Tetragonal W2Cu3Zn from first principles

W2Cu3Zn was modelled from W2Ir3Zn (P4/mmm) by replacing Ir by Cu.

Our DFT code relaxed the cell in r2SCAN, with our DFT code's soft PAW datasets, plane waves to 500 eV, Gaussian smearing of 0.1 eV. A copy was also relaxed with PBEsol (our DFT code).

Computing times, on virtual CPUs of a shared AMD EPYC server
Method | k-points | One run
r2SCAN (our DFT code) | 14×14×4 | 52 s on 1 CPU
PBEsol (our DFT code) | 14×14×4 | 41 s on 1 CPU
MVS (VASP) | 14×14×4 | not given
MS2 (VASP) | 14×14×4 | not given
HSE06 (our DFT code) | 11×11×3 | 42 s on 4 CPUs
HISS (our DFT code) | 11×11×3 | 48 s on 4 CPUs
One run is the wall time to compute the 6-atom cell from scratch, at fixed geometry with those k-points, plus any analysis of its bands, orbitals and charges, which differs between methods.

The plasma energy is the unscreened one, from the bands' slopes on the Fermi surface, which was sampled on a fine grid of its own, and not on the k-mesh. It is not the plasmon's energy, which is shifted by transitions between bands. Among metals that have been measured, Drude fits to optical data mostly come within 10% of such values for simple and noble metals. They are up to about 40% lower for transition metals and their compounds, and lower still for strongly correlated ones. The mean over directions is a root mean square, and can be far from the value in any one direction: here the values in the basal plane and along c differ by a factor of up to 1.7. Spin-orbit coupling can matter with W: in tests on metals with 5d elements, it lowered the plasma energy by 5% typically and 17% at most. The resistivity is only the part that phonons cause in a perfect, ordered crystal, by the Boltzmann equation with harmonic phonons and no thermal expansion. In tests, half of 74 compounds measured 1.1 to 2 times r2SCAN's value, or 1.2 to 2.1 times PBEsol's, in part from their defects. A quarter measured more, carbides often several times as much, and a few about a third less than was computed. Spin-orbit coupling is left out, and can matter with W: in tests with Ta, W, Re, Ir and Pt, leaving it out put the resistivity 4 to 36% low. The mean over directions is the inverse of the mean conductivity, and is near a polycrystal's value.

Property | Method and value
Formation energy (eV/atom) | r2SCAN gives 0.216, PBEsol gives 0.192
Volume per atom (Å³) | r2SCAN gives 13.25, PBEsol gives 13.11
Resistivity from phonons at 300 K (mean over directions), in μΩ cm | r2SCAN gives 12.5, PBEsol gives 14.5
Drude plasma energy (mean over directions), in eV | r2SCAN gives 6.12, PBEsol gives 6.13

It has no band gap in r2SCAN. It has none in HSE06 or HISS either.

At 0 K, r2SCAN finds no imaginary vibration in a supercell of 300 atoms. In r2SCAN it is unstable against its elements.

The crystal is tetragonal, P4/mmm (No. 123), with a = 2.685 Å, c = 11.028 Å. Its sites are Zn 1b (0, 0, 1/2); W 2g (0, 0, 0.1722); Cu 1c (1/2, 1/2, 0), 2h (1/2, 1/2, 0.3451).